Computed properties of Ti4Cr2CN (P-3m1)

This crystal was modelled from Ti4Al2CN (P-3m1; itself made from Ti2AlN by substitution) by replacing Al by Cr.

Structure relaxed by PBEsol in the program VASP. Also run on that structure: r2SCAN (VASP). Relaxed separately: the machine-learned potential SevenNet-0.

Computing times, on virtual CPUs of a shared server
Method | k-points | One run
PBEsol (VASP) | 15×15×3 | 3.9 min on 4 CPUs
r2SCAN (VASP) | 15×15×3 | 13 min on 12 CPUs
SevenNet-0 | n/a | under 1 s on 1 CPU
One run is the wall time to compute the 8-atom cell from scratch, at fixed geometry with those k-points, plus any analysis of its bands, orbitals and charges, which differs between methods.

The density of states is a broadened average over interpolated bands, and can be 20% or more from the value at the Fermi level itself. The formation energy's elemental references include diamond-cubic C. The spins were started parallel, and another order may lie lower.

Trigonal, P-3m1 (No. 164), with a = 2.924 Å, c = 13.309 Å
C 1a (0, 0, 0)
N 1b (0, 0, 1/2)
Cr 2d (2/3, 1/3, 0.2524)
Ti 2d (1/3, 2/3, 0.0918), 2d (1/3, 2/3, 0.4093)

Property | Method and value
Formation energy (eV/atom) | PBEsol gives −0.543, SevenNet-0 gives −0.683
Spin moment per atom (μB) | PBEsol gives 0.50, r2SCAN gives 0.56
Volume per atom (Å³) | PBEsol gives 12.32, SevenNet-0 gives 12.49
Density of states at E_F (states/eV per atom) | PBEsol gives 0.69, r2SCAN gives 0.48

It has no band gap in PBEsol, and the states at the Fermi level are mainly Cr d and Ti d.

At 0 K, SevenNet-0 finds almost no stiffness against one strain.